Pd2As3N (P21)

This crystal was derived from PdN2 (Pa-3) by replacing 75% of the N by As in an ordered pattern.

VASP relaxed the cell in r2SCAN, with PBE PAW potentials (N, As, Pd), a 520 eV cutoff, Gaussian smearing of 0.1 eV. That geometry also served for the hybrid HSE06 (VASP). A copy was also relaxed with PBEsol (VASP).

Computing times, on virtual CPUs of a shared Intel Xeon server
Method | k-points | One run
r2SCAN (VASP) | 7×7×7 | not given
r2SCAN (GPAW) | 7×7×7 | 27 min on 8 CPUs
PBEsol (VASP) | 7×7×7 | not given
SCAN (VASP) | 7×7×7 | not given
HSE06 (VASP) | 6×6×6 | not given
PBEsol+DMFT (w2dynamics) | 6×6×6 | not given
One run is the wall time to compute the 12-atom cell from scratch, at fixed geometry with those k-points, plus any analysis of its bands, orbitals and charges, which differs between methods. HSE06 (VASP) takes its exact exchange from every second k-point along each axis. DMFT's k-points and times are for primitive cells, which can have fewer atoms, and one run covers its bands and all the iterations of its loop.

HSE06 tends to make a metal's bands too wide and its moments too large, so a GGA is often nearer to measurement. The density of states is a broadened average over interpolated bands, and can be 20% or more from the value at the Fermi level itself.

The crystal is monoclinic (P21). Its primitive cell in POSCAR format:
Pd2As3N
1.0
5.7907 0 0
0 5.833 -0.07
0 -0.0708 5.7575
As N Pd
6 2 4
Direct
0.3845 0.3784 0.3818
0.6154 0.619 0.6147
0.0896 0.5802 0.9167
0.8845 0.1216 0.6182
0.1154 0.881 0.3853
0.5896 0.9198 0.0833
0.9026 0.4056 0.0998
0.4026 0.0944 0.9002
0.0124 0.0136 0.0009
0.4955 0.0035 0.5151
0.5124 0.4864 0.9991
0.9955 0.4965 0.4849

Formation energy (eV/atom): r2SCAN gives 0.038, PBEsol gives 0.025
Volume per atom (Å³): r2SCAN gives 16.20, PBEsol gives 15.78
Density of states within 0.4 eV of E_F (states/eV per atom): r2SCAN gives 0.28, HSE06 gives 0.19, PBEsol gives 0.29

It has no band gap in r2SCAN, and the states at the Fermi level are mainly Pd d and As p. It has none in HSE06 either. GAM in the program VASP has no result, as its relaxation didn't settle in 14 steps. Dynamical mean-field theory (PBEsol+DMFT in w2dynamics; U = 5.2 eV and J = 0.7 eV on Pd d; a static U of 2 eV on As p and 6 eV on N p) describes the paramagnet at 600 K. Such results depend on U and J, and some true Mott insulators stay metals. The paramagnet is a Fermi liquid. It has a mass enhancement of 1.0 and no large unscreened d moment.

At 0 K, the machine-learned potential PET-MAD-S 1.6 finds no imaginary vibration at the zone centre. In r2SCAN it is unstable against its elements.